Relaxed structures: CoCuAl

Films of CoCuAl with (110) faces were cut to different thicknesses. Each has the bulk's composition, and bare surfaces. The in-plane lattice was held at the bulk's, and all atoms relaxed.

The (110) surface of CoCuAl (F-43m), 3.9 Å film, spin-polarized, relaxed in PBE (VASP):
6
Lattice="3.9222 0 0 0 5.5469 0 0 0 14.9614" pbc="T T F"
Cu 1.961 5.428 6.132
Al 0 1.381 6.62
Co 0 4.285 7.022
Co 1.961 1.511 7.94
Al 1.961 4.155 8.341
Cu 0 2.654 8.83

The (110) surface of CoCuAl (F-43m), 5.9 Å film, spin-polarized, relaxed in PBE (VASP) (doubtful):
9
Lattice="3.9222 0 0 0 5.5469 0 0 0 16.9228" pbc="T T F"
Cu 1.961 5.482 6.155
Co 0 4.2 6.554
Al 0 1.043 7.009
Co 1.961 1.568 8.461
Cu 0 2.959 8.461
Al 1.961 4.53 8.461
Al 0 1.043 9.913
Co 0 4.2 10.369
Cu 1.961 5.482 10.768

The (110) surface of CoCuAl (F-43m), 7.8 Å film, spin-polarized, relaxed in PBE (VASP):
12
Lattice="3.9222 0 0 0 5.5469 0 0 0 18.8842" pbc="T T F"
Co 0 4.575 6.383
Cu 1.961 0.658 6.673
Cu 0 2.673 7.855
Al 1.961 4.072 8.053
Al 0 0.39 8.209
Co 1.961 1.499 9.043
Co 0 4.273 9.841
Al 1.961 3.163 10.675
Al 0 1.299 10.831
Cu 1.961 5.447 11.029
Cu 0 3.432 12.211
Co 1.961 1.801 12.501

The (110) surface of CoCuAl (F-43m), 9.8 Å film, spin-polarized, relaxed in PBE (VASP):
15
Lattice="3.9222 0 0 0 5.5469 0 0 0 20.8455" pbc="T T F"
Co 0 5.147 6.299
Al 1.961 3.738 6.841
Cu 1.961 0.817 7.403
Cu 0 2.305 7.761
Al 0 4.929 8.507
Co 1.961 2.818 9.237
Al 0 1.407 10.423
Co 0 3.713 10.423
Cu 1.961 5.292 10.423
Co 1.961 2.818 11.609
Al 0 4.929 12.339
Cu 0 2.305 13.085
Cu 1.961 0.817 13.443
Al 1.961 3.738 14.005
Co 0 5.147 14.546
